Relaxed structures: NbWIrO9

One point defect at a time was put into NbWIrO9: O vacancy (next to 1 Nb and 1 W); O interstitial. The perfect cell has 36 atoms. Its lattice was held, and the atoms relaxed.

A neutral O vacancy (next to 1 Nb and 1 W) in NbWIrO9 (P3), 36-atom cell, relaxed in r2SCAN:
35
Lattice="5.3763 0 6.6355 -2.6881 4.656 6.6355 -2.6881 -4.656 6.6355" pbc="T T T"
Ir 0.004 0 3.307
O -1.348 0.832 4.275
O 1.263 0.795 4.419
O -0.081 -1.497 4.469
O -2.556 -0.148 6.619
O 1.332 -2.335 6.658
O 2.702 -0.042 6.664
O -1.31 2.34 6.67
W 2.734 -1.59 7.669
W -0.062 3.158 7.736
W -2.852 -1.452 7.913
O -1.222 -0.894 8.711
O -2.584 -3.118 8.772
O 4.099 -0.798 8.832
O 0.062 1.495 8.807
O 1.44 -0.796 8.854
O -1.321 3.816 8.956
Ir 0.094 -0.06 9.842
O -1.368 0.7 10.857
O 1.256 -3.859 11.044
O 0.017 -1.517 10.973
O 1.319 0.746 10.997
O -4.175 0.851 11.149
O 2.614 3.179 11.08
Nb -2.531 1.468 11.976
Nb 2.711 1.499 12.101
Nb -0.064 -3.053 12.219
O 1.455 -2.329 13.323
O -1.327 -2.188 13.325
O 1.326 2.212 13.338
O -2.795 0.07 13.366
O -1.359 -0.742 15.543
O 1.36 -0.704 15.622
O -0.04 1.553 15.558
Ir -0.123 0.071 16.682

A neutral O vacancy (next to 1 Nb and 1 W) in NbWIrO9 (P3), 36-atom cell, relaxed in PBEsol:
35
Lattice="5.3709 0 6.6307 -2.6854 4.6513 6.6307 -2.6854 -4.6513 6.6307" pbc="T T T"
Ir 0.002 -0.005 3.306
O -1.339 0.815 4.288
O -0.071 -1.507 4.444
O 1.272 0.786 4.413
O 1.317 -2.322 6.65
O -2.555 -0.142 6.62
O 2.698 -0.037 6.652
O -1.314 2.336 6.662
W 2.73 -1.581 7.675
W -0.043 3.138 7.743
W -2.853 -1.451 7.903
O -1.244 -0.871 8.74
O -2.597 -3.111 8.788
O 1.419 -0.791 8.832
O 4.081 -0.795 8.822
O 0.053 1.507 8.806
O -1.334 3.827 8.933
Ir 0.092 -0.056 9.848
O -1.339 0.701 10.878
O 1.273 -3.856 11.045
O 0.03 -1.526 10.967
O 1.331 0.741 10.978
O -4.149 0.84 11.116
O 2.622 3.168 11.063
Nb -2.525 1.458 11.989
Nb 2.715 1.518 12.106
Nb -0.061 -3.061 12.196
O 1.449 -2.333 13.316
O -1.328 -2.189 13.309
O -2.79 0.067 13.345
O 1.316 2.209 13.311
O -1.368 -0.736 15.535
O -0.045 1.556 15.54
O 1.337 -0.703 15.596
Ir -0.111 0.071 16.662

A neutral O interstitial in NbWIrO9 (P3), 36-atom cell, relaxed in r2SCAN (doubtful: the result may have an error that comes from the set-up or the analysis):
37
Lattice="5.3763 0 6.6355 -2.6881 4.656 6.6355 -2.6881 -4.656 6.6355" pbc="T T T"
Ir -0.206 -0.01 3.206
O 1.209 0.831 4.23
O -0.027 -1.461 4.342
O -1.391 0.8 4.35
O 2.218 -0.015 4.486
O 1.283 -2.154 6.557
O -1.364 -2.311 6.664
O 1.285 2.349 6.706
O -1.313 2.354 6.686
O -2.657 0.043 6.755
O 2.795 0.096 6.904
W 2.57 -1.642 7.681
W -2.547 -1.496 7.733
W -0.076 3.224 7.754
O -2.888 -3.135 8.757
O -1.475 3.895 8.794
O 3.904 -0.889 8.933
O 1.297 -0.819 8.876
O -0.024 1.482 8.902
O -1.383 -0.812 8.952
Ir 0.066 0.006 9.99
O -3.975 0.784 10.888
O 1.559 -3.779 11.001
O -0.015 -1.509 11.011
O 1.372 0.737 11.02
O -1.249 0.796 11.071
O 2.685 3.171 11.063
Nb -2.698 1.546 12.002
Nb 2.686 1.627 12.2
Nb 0.035 -3.041 12.41
O 1.38 -2.163 13.238
O -2.674 0.027 13.324
O 1.266 2.382 13.261
O -0.102 1.478 15.358
O 1.233 -0.792 15.488
O -1.441 -0.82 15.59
Ir -0.024 -0.023 16.554

A neutral O interstitial in NbWIrO9 (P3), 36-atom cell, relaxed in PBEsol (doubtful: the result may have an error that comes from the set-up or the analysis):
37
Lattice="5.3709 0 6.6307 -2.6854 4.6513 6.6307 -2.6854 -4.6513 6.6307" pbc="T T T"
Ir -0.185 -0.036 3.214
O -0.045 -1.486 4.34
O -1.389 0.777 4.345
O 1.219 0.798 4.258
O 2.231 -0.037 4.504
O 1.281 -2.197 6.573
O -1.372 -2.306 6.67
O -2.66 0.04 6.731
O -1.327 2.359 6.668
O 1.297 2.355 6.691
O 2.738 0.092 6.864
W 2.58 -1.581 7.663
W -2.581 -1.486 7.752
W -0.056 3.143 7.761
O -2.832 -3.133 8.792
O -1.464 3.881 8.81
O 3.907 -0.87 8.895
O -1.367 -0.777 8.939
O 1.275 -0.812 8.87
O -0.011 1.538 8.883
Ir 0.037 0.018 9.974
O -3.985 0.776 10.894
O 1.537 -3.768 11.004
O -0.012 -1.521 11.026
O -1.271 0.792 11.042
O 1.352 0.752 11.004
O 2.678 3.172 11.02
Nb -2.716 1.508 12.078
Nb 2.669 1.618 12.171
Nb 0.057 -2.989 12.323
O 1.261 2.382 13.233
O 1.387 -2.204 13.263
O -2.695 0.006 13.302
O -0.062 1.498 15.375
O -1.414 -0.765 15.549
O 1.267 -0.788 15.471
Ir -0.015 0.008 16.531
